Relaxed structures: PdAuNiSn2

Superlattices of PdAuNiSn2 and CuAuNiSn2 were built with (0001) interfaces. Each has n planes of Pd and then n of Cu, and n was varied. Indices refer to the conventional cell of the ordered crystal (P3m1). Each stands free: its atoms and lattice relaxed, so the two kinds of layer share one in-plane lattice. The two pure crystals are given unstrained, in the same structure.

PdAuNiSn2 (P3m1), relaxed in PBEsol (VASP):
{"group": "P3m1", "cell": {"a": 4.375, "c": 5.446}, "sites": [["Au", "1a", 0, 0, 0.0303], ["Ni", "1a", 0, 0, 0.5181], ["Pd", "1b", "1/3", "2/3", 0.7711], ["Sn", "1b", "1/3", "2/3", 0.2686], ["Sn", "1c", "2/3", "1/3", 0.6619]]}

CuPdAu2Ni2Sn4 (P3m1), 1 + 1 superlattice, relaxed in PBEsol (VASP):
{"group": "P3m1", "cell": {"a": 4.34, "c": 10.83}, "sites": [["Au", "1c", "2/3", "1/3", 0.0169], ["Au", "1c", "2/3", "1/3", 0.5067], ["Cu", "1a", 0, 0, 0.3899], ["Ni", "1c", "2/3", "1/3", 0.2624], ["Ni", "1c", "2/3", "1/3", 0.7523], ["Pd", "1a", 0, 0, 0.8875], ["Sn", "1a", 0, 0, 0.1379], ["Sn", "1a", 0, 0, 0.6337], ["Sn", "1b", "1/3", "2/3", 0.3332], ["Sn", "1b", "1/3", "2/3", 0.8295]]}

CuPdAu2Ni2Sn4 (P3m1), 2 + 2 superlattice, relaxed in r2SCAN (VASP):
{"group": "P3m1", "cell": {"a": 4.36, "c": 21.864}, "sites": [["Au", "1c", "2/3", "1/3", 0.0107], ["Au", "1c", "2/3", "1/3", 0.2554], ["Au", "1c", "2/3", "1/3", 0.5014], ["Au", "1c", "2/3", "1/3", 0.757], ["Cu", "1a", 0, 0, 0.1971], ["Cu", "1a", 0, 0, 0.4442], ["Ni", "1c", "2/3", "1/3", 0.1333], ["Ni", "1c", "2/3", "1/3", 0.3779], ["Ni", "1c", "2/3", "1/3", 0.6236], ["Ni", "1c", "2/3", "1/3", 0.8791], ["Pd", "1a", 0, 0, 0.6919], ["Pd", "1a", 0, 0, 0.9456], ["Sn", "1a", 0, 0, 0.0707], ["Sn", "1a", 0, 0, 0.3189], ["Sn", "1a", 0, 0, 0.5657], ["Sn", "1a", 0, 0, 0.8177], ["Sn", "1b", "1/3", "2/3", 0.1673], ["Sn", "1b", "1/3", "2/3", 0.4149], ["Sn", "1b", "1/3", "2/3", 0.6625], ["Sn", "1b", "1/3", "2/3", 0.915]]}

CuPdAu2Ni2Sn4 (P3m1), 2 + 2 superlattice, relaxed in PBEsol (VASP):
{"group": "P3m1", "cell": {"a": 4.343, "c": 21.652}, "sites": [["Au", "1c", "2/3", "1/3", 0.0099], ["Au", "1c", "2/3", "1/3", 0.2552], ["Au", "1c", "2/3", "1/3", 0.5016], ["Au", "1c", "2/3", "1/3", 0.7564], ["Cu", "1a", 0, 0, 0.1966], ["Cu", "1a", 0, 0, 0.4438], ["Ni", "1c", "2/3", "1/3", 0.1329], ["Ni", "1c", "2/3", "1/3", 0.3782], ["Ni", "1c", "2/3", "1/3", 0.6245], ["Ni", "1c", "2/3", "1/3", 0.8794], ["Pd", "1a", 0, 0, 0.6918], ["Pd", "1a", 0, 0, 0.9452], ["Sn", "1a", 0, 0, 0.0703], ["Sn", "1a", 0, 0, 0.3185], ["Sn", "1a", 0, 0, 0.5655], ["Sn", "1a", 0, 0, 0.8174], ["Sn", "1b", "1/3", "2/3", 0.168], ["Sn", "1b", "1/3", "2/3", 0.4157], ["Sn", "1b", "1/3", "2/3", 0.6635], ["Sn", "1b", "1/3", "2/3", 0.9157]]}

CuAuNiSn2 (P3m1), relaxed in PBEsol (VASP):
{"group": "P3m1", "cell": {"a": 4.315, "c": 5.363}, "sites": [["Au", "1a", 0, 0, 0.0135], ["Cu", "1b", "1/3", "2/3", 0.7831], ["Ni", "1a", 0, 0, 0.5122], ["Sn", "1b", "1/3", "2/3", 0.2745], ["Sn", "1c", "2/3", "1/3", 0.6667]]}
